Crystal record: Ti2Mo2Ge3Si5 (Amm2)

Ti2Mo2Ge3Si5 was derived from Nb2Mo2Ge3Si5 (Amm2; itself made from MoSi2 by substitution) by replacing Nb by Ti.

Structure relaxed by r2SCAN in the program VASP. Relaxed separately: PBEsol (Quantum ESPRESSO), the machine-learned potential MACE-MPA-0 and AM05 (VASP).

Computing times, on virtual CPUs of a shared Intel Xeon server
Method | k-points | One run
r2SCAN (VASP) | 3×7×7 | not given
r2SCAN (GPAW) | 3×7×7 | 2.3 min on 8 CPUs
PBEsol (Quantum ESPRESSO) | 3×7×7 | not given
AM05 (VASP) | 3×7×7 | not given
revTPSS (VASP) | 3×7×7 | not given
MACE-MPA-0 | n/a | under 1 s on 1 CPU
One run is the wall time to compute the 12-atom cell from scratch, at fixed geometry with those k-points, plus any analysis of its bands, orbitals and charges, which differs between methods.

The density of states is a broadened average over interpolated bands, and can be 20% or more from the value at the Fermi level itself.

The crystal is orthorhombic (Amm2). Its primitive cell in POSCAR format:
Ti2Mo2Ge3Si5
1.0
-9.2415 0 0
0 2.3049 -4.0389
0 -2.3049 -4.0389
Si Ge Ti Mo
5 3 2 2
Direct
0.7456 0.1624 0.1624
0.7503 0.8391 0.8391
0.5 0.3309 0.3309
0.2544 0.1624 0.1624
0.2497 0.8391 0.8391
0 0.669 0.669
0 0.33 0.33
0.5 0.6703 0.6703
0 0.0004 0.0004
0.5 0.9999 0.9999
0.7474 0.4982 0.4982
0.2526 0.4982 0.4982

Method | Formation energy (eV/atom) | Volume per atom (Å³) | Bulk modulus (GPa) | Density of states within 0.4 eV of E_F (states/eV per atom)
r2SCAN | −0.289 | 14.34 | n/a | 0.42
PBEsol | −0.444 | 14.14 | n/a | 0.45
MACE-MPA-0 | −0.371 | 14.24 | 157 | n/a
AM05 | −0.480 | 14.05 | n/a | 0.45

It has no band gap in r2SCAN, and the states at the Fermi level are mainly Ti d and Mo d. Local-orbital optB88-vdW in the program CP2K disagrees on the formation energy, giving −0.151 eV/atom.

At 0 K, MACE-MPA-0 finds no imaginary vibration in a supercell of 48 atoms.